Crystal record: Pd2AuZn3 (P4/mmm)

This crystal was derived from Pt2AuZn3 (P4/mmm) by replacing Pt by Pd.

Method
The geometry is from PBEsol (our DFT code, 420 eV cutoff) under symmetry constraints. Values from the hybrid HSE06 (our DFT code) follow a separate relaxation.

Computing times, on virtual CPUs of a shared AMD EPYC server
Method | k-points | One run
PBEsol (our DFT code) | 12×12×3 | 22 s on 1 CPU
rSCAN (GPAW) | 12×12×3 | not given
HSE06 (our DFT code) | 10×10×3 | 37 s on 4 CPUs
One run is the wall time to compute the 6-atom cell from scratch, at fixed geometry with those k-points, plus any analysis of its bands, orbitals and charges, which differs between methods.

The plasma energy is the unscreened one, from the bands' slopes on the Fermi surface, which was sampled on a fine grid of its own, and not on the k-mesh. It is not the plasmon's energy, which is shifted by transitions between bands. Among metals that have been measured, Drude fits to optical data mostly come within 10% of such values for simple and noble metals. They are up to about 40% lower for transition metals and their compounds, and lower still for strongly correlated ones. The mean over directions is a root mean square. Spin-orbit coupling can matter with Au: in tests on metals with 5d elements, it lowered the plasma energy by 5% typically and 17% at most. The product ρλ of resistivity and mean free path follows from the Fermi surface alone, which was sampled on a fine grid of its own, and not on the k-mesh. It assumes one mean free path λ for all electrons, and gives neither ρ nor λ by itself. The smaller it is, the less resistivity a thin film's or wire's surfaces add. As a guide to real films it is rough: among metals that have been measured, fits to resistivity against thickness match it for some, and are larger for most, at times tenfold. The mean over directions is a harmonic one. Spin-orbit coupling can matter with Au: in tests on W and Pt, it raised ρλ by 10 to 25%. HSE06 tends to make a metal's bands too wide and its moments too large, so a GGA is often nearer to measurement.

Properties
Formation energy (eV/atom): PBEsol gives −0.451, HSE06 gives −0.564
Volume per atom (Å³): PBEsol gives 14.27, HSE06 gives 14.78
Drude plasma energy (mean over directions), in eV: PBEsol gives 7.12
Resistivity times mean free path, ρλ (mean over directions), in 10⁻¹⁶ Ω m²: PBEsol gives 10.4

It has no band gap in PBEsol. It has none in HSE06 either.

Stability
At 0 K, PBEsol in the program VASP finds no imaginary vibration at the zone centre.

Structure
The crystal is tetragonal (P4/mmm). Its primitive cell in POSCAR format:
Pd2AuZn3
1.0
2.9069 0 0
0 2.9069 0
0 0 10.1292
Zn Pd Au
3 2 1
Direct
0.5 0.5 0.5
0.5 0.5 0.1782
0.5 0.5 0.8218
0 0 0.3394
0 0 0.6606
0 0 0